Relaxed structures: GaBP2

In GaBP2, one Ga atom in 7 was replaced by Si, Cd or Sn. All runs used one cell of 28 atoms, in which the atoms and the lattice relaxed.

GaBP2 (R3m), relaxed in r2SCAN+D3(BJ) (VASP):
{"group": "R3m", "cell": {"a": 3.511, "c": 17.55}, "sites": [["B", "3a", 0, 0, 0.3952], ["Ga", "3a", 0, 0, 0.8957], ["P", "3a", 0, 0, 0.2838], ["P", "3a", 0, 0, 0.7632]]}

GaBP2 (R3m), relaxed in rev-vdW-DF2 (VASP):
{"group": "R3m", "cell": {"a": 3.532, "c": 17.672}, "sites": [["B", "3a", 0, 0, 0.56], ["Ga", "3a", 0, 0, 0.0606], ["P", "3a", 0, 0, 0.4489], ["P", "3a", 0, 0, 0.9278]]}

Si substituting for Ga in GaBP2 (R3m), 1 in 7, relaxed in r2SCAN+D3(BJ) (VASP):
{"group": "R3", "cell": {"a": 9.217, "c": 17.568}, "sites": [["B", "3a", 0, 0, 0.2504], ["B", "9b", 0.0466, 0.8108, 0.9172], ["B", "9b", 0.1416, 0.4265, 0.2522], ["Ga", "9b", 0.0499, 0.8127, 0.4165], ["Ga", "9b", 0.1416, 0.4286, 0.7502], ["P", "3a", 0, 0, 0.1396], ["P", "3a", 0, 0, 0.622], ["P", "9b", 0.0461, 0.8122, 0.8051], ["P", "9b", 0.0467, 0.8094, 0.2846], ["P", "9b", 0.1426, 0.4294, 0.6184], ["P", "9b", 0.1452, 0.4282, 0.141], ["Si", "3a", 0, 0, 0.7536]]}

Si substituting for Ga in GaBP2 (R3m), 1 in 7, relaxed in rev-vdW-DF2 (VASP):
{"group": "R3", "cell": {"a": 9.274, "c": 17.702}, "sites": [["B", "3a", 0, 0, 0.6774], ["B", "9b", 0.0484, 0.2402, 0.3423], ["B", "9b", 0.1442, 0.7132, 0.6773], ["Ga", "9b", 0.0464, 0.2381, 0.8443], ["Ga", "9b", 0.1463, 0.7168, 0.178], ["P", "3a", 0, 0, 0.3062], ["P", "3a", 0, 0, 0.7879], ["P", "9b", 0.0465, 0.2373, 0.9763], ["P", "9b", 0.0505, 0.2386, 0.4531], ["P", "9b", 0.1427, 0.7133, 0.3101], ["P", "9b", 0.1452, 0.7127, 0.7889], ["Si", "3a", 0, 0, 0.1739]]}

Cd substituting for Ga in GaBP2 (R3m), 1 in 7, relaxed in r2SCAN+D3(BJ) (VASP):
{"group": "R3", "cell": {"a": 9.251, "c": 17.856}, "sites": [["B", "3a", 0, 0, 0.2516], ["B", "9b", 0.0487, 0.8079, 0.9195], ["B", "9b", 0.1431, 0.4288, 0.248], ["Cd", "3a", 0, 0, 0.7427], ["Ga", "9b", 0.049, 0.809, 0.4183], ["Ga", "9b", 0.1451, 0.4271, 0.7505], ["P", "3a", 0, 0, 0.1407], ["P", "3a", 0, 0, 0.6096], ["P", "9b", 0.0488, 0.8045, 0.8113], ["P", "9b", 0.0494, 0.8103, 0.2869], ["P", "9b", 0.1407, 0.4255, 0.1385], ["P", "9b", 0.1431, 0.4269, 0.6192]]}

Cd substituting for Ga in GaBP2 (R3m), 1 in 7, relaxed in rev-vdW-DF2 (VASP):
{"group": "R3", "cell": {"a": 9.307, "c": 17.992}, "sites": [["B", "3a", 0, 0, 0.6762], ["B", "9b", 0.0477, 0.2379, 0.3465], ["B", "9b", 0.1412, 0.7153, 0.6749], ["Cd", "3a", 0, 0, 0.1855], ["Ga", "9b", 0.0517, 0.2398, 0.8439], ["Ga", "9b", 0.1423, 0.7157, 0.1762], ["P", "3a", 0, 0, 0.3185], ["P", "3a", 0, 0, 0.7867], ["P", "9b", 0.0486, 0.2413, 0.4556], ["P", "9b", 0.0496, 0.2398, 0.9754], ["P", "9b", 0.1384, 0.7153, 0.7828], ["P", "9b", 0.1436, 0.7161, 0.3078]]}

Sn substituting for Ga in GaBP2 (R3m), 1 in 7, relaxed in r2SCAN+D3(BJ) (VASP):
{"group": "R3", "cell": {"a": 9.299, "c": 17.78}, "sites": [["B", "3a", 0, 0, 0.251], ["B", "9b", 0.0481, 0.8086, 0.9192], ["B", "9b", 0.1409, 0.4264, 0.2493], ["Ga", "9b", 0.0456, 0.8113, 0.4174], ["Ga", "9b", 0.1431, 0.4321, 0.7501], ["P", "3a", 0, 0, 0.1405], ["P", "3a", 0, 0, 0.6108], ["P", "9b", 0.0483, 0.8102, 0.286], ["P", "9b", 0.0509, 0.7985, 0.8096], ["P", "9b", 0.1406, 0.428, 0.1394], ["P", "9b", 0.1431, 0.4282, 0.6188], ["Sn", "3a", 0, 0, 0.75]]}

Sn substituting for Ga in GaBP2 (R3m), 1 in 7, relaxed in rev-vdW-DF2 (VASP):
{"group": "R3", "cell": {"a": 9.355, "c": 17.92}, "sites": [["B", "3a", 0, 0, 0.749], ["B", "9b", 0.0479, 0.2403, 0.4175], ["B", "9b", 0.142, 0.7147, 0.7474], ["Ga", "9b", 0.0443, 0.2346, 0.9166], ["Ga", "9b", 0.1447, 0.7124, 0.2493], ["P", "3a", 0, 0, 0.3898], ["P", "3a", 0, 0, 0.8591], ["P", "9b", 0.0459, 0.2387, 0.5269], ["P", "9b", 0.0483, 0.2385, 0.0482], ["P", "9b", 0.1315, 0.7177, 0.8566], ["P", "9b", 0.1436, 0.715, 0.381], ["Sn", "3a", 0, 0, 0.2499]]}
